Relaxed structures: Pt5Se6Te4

A uniaxial stress strained Pt5Se6Te4 along [1-100]. Positive strain is tensile. The atoms and the rest of the lattice relaxed, so that the only stress is the imposed one.

Pt5Se6Te4 (P-3m1), relaxed in rVV10:
{"group": "P-3m1", "cell": {"a": 3.958, "c": 26.0}, "sites": [["Pt", "1b", 0, 0, 0.5], ["Pt", "2c", 0, 0, 0.1089], ["Pt", "2c", 0, 0, 0.298], ["Se", "2d", "1/3", "2/3", 0.1594], ["Se", "2d", "1/3", "2/3", 0.346], ["Se", "2d", "1/3", "2/3", 0.7505], ["Te", "2d", "1/3", "2/3", 0.5566], ["Te", "2d", "1/3", "2/3", 0.9458]]}

Pt5Se6Te4 (P-3m1), -0.75% uniaxial strain along [1-100], relaxed in r2SCAN+D3(BJ):
{"group": "C2/m", "cell": {"a": 6.654, "b": 3.877, "c": 25.821, "beta": 90.37}, "sites": [["Pt", "2c", 0, 0, 0.5], ["Pt", "4i", 0.0002, 0, 0.7012], ["Pt", "4i", 0.0007, 0, 0.8897], ["Se", "4i", 0.1665, 0.5, 0.1601], ["Se", "4i", 0.167, 0.5, 0.3464], ["Se", "4i", 0.1674, 0.5, 0.7491], ["Te", "4i", 0.167, 0.5, 0.556], ["Te", "4i", 0.1677, 0.5, 0.9441]]}

Pt5Se6Te4 (P-3m1), +0.75% uniaxial strain along [1-100], relaxed in r2SCAN+D3(BJ):
{"group": "C2/m", "cell": {"a": 6.754, "b": 3.862, "c": 25.514, "beta": 90.36}, "sites": [["Pt", "2c", 0, 0, 0.5], ["Pt", "4i", 0, 0, 0.2984], ["Pt", "4i", 0.0003, 0, 0.8909], ["Se", "4i", 0.166, 0.5, 0.2502], ["Se", "4i", 0.1661, 0.5, 0.654], ["Se", "4i", 0.1664, 0.5, 0.8408], ["Te", "4i", 0.1661, 0.5, 0.0547], ["Te", "4i", 0.1663, 0.5, 0.4438]]}

Pt5Se6Te4 (P-3m1), +1.5% uniaxial strain along [1-100], relaxed in r2SCAN+D3(BJ):
{"group": "C2/m", "cell": {"a": 6.804, "b": 3.854, "c": 25.403, "beta": 90.75}, "sites": [["Pt", "2c", 0, 0, 0.5], ["Pt", "4i", 0.0001, 0, 0.2983], ["Pt", "4i", 0.0006, 0, 0.8913], ["Se", "4i", 0.1653, 0.5, 0.6541], ["Se", "4i", 0.1653, 0.5, 0.2501], ["Se", "4i", 0.166, 0.5, 0.8411], ["Te", "4i", 0.1653, 0.5, 0.0544], ["Te", "4i", 0.1659, 0.5, 0.4438]]}

Pt5Se6Te4 (P-3m1), +1.5% uniaxial strain along [1-100], relaxed in rVV10:
{"group": "C2/m", "cell": {"a": 6.959, "b": 3.942, "c": 25.809, "beta": 90.64}, "sites": [["Pt", "2c", 0, 0, 0.5], ["Pt", "4i", 0.0001, 0, 0.7021], ["Pt", "4i", 0.0008, 0, 0.8914], ["Se", "4i", 0.1653, 0.5, 0.2494], ["Se", "4i", 0.1656, 0.5, 0.6541], ["Se", "4i", 0.1662, 0.5, 0.8409], ["Te", "4i", 0.1655, 0.5, 0.054], ["Te", "4i", 0.1662, 0.5, 0.4434]]}

Pt5Se6Te4 (P-3m1), +1.5% uniaxial strain along [1-100], other dimensions held, relaxed in r2SCAN+D3(BJ):
{"group": "C2/m", "cell": {"a": 6.805, "b": 3.871, "c": 25.624, "beta": 90.0}, "sites": [["Pt", "2c", 0, 0, 0.5], ["Pt", "4i", 0.0002, 0, 0.2984], ["Pt", "4i", 0.0003, 0, 0.8908], ["Se", "4i", 0.1672, 0.5, 0.6544], ["Se", "4i", 0.1675, 0.5, 0.2507], ["Se", "4i", 0.1676, 0.5, 0.8411], ["Te", "4i", 0.1677, 0.5, 0.0554], ["Te", "4i", 0.1682, 0.5, 0.4443]]}

Pt5Se6Te4 (P-3m1), +1.5% uniaxial strain along [1-100], other dimensions held, relaxed in rVV10:
{"group": "C2/m", "cell": {"a": 6.959, "b": 3.958, "c": 25.994, "beta": 90.0}, "sites": [["Pt", "2c", 0, 0, 0.5], ["Pt", "4i", 0.0001, 0, 0.298], ["Pt", "4i", 0.0006, 0, 0.8912], ["Se", "4i", 0.1672, 0.5, 0.6544], ["Se", "4i", 0.1673, 0.5, 0.2499], ["Se", "4i", 0.1678, 0.5, 0.841], ["Te", "4i", 0.1674, 0.5, 0.0547], ["Te", "4i", 0.1682, 0.5, 0.4439]]}
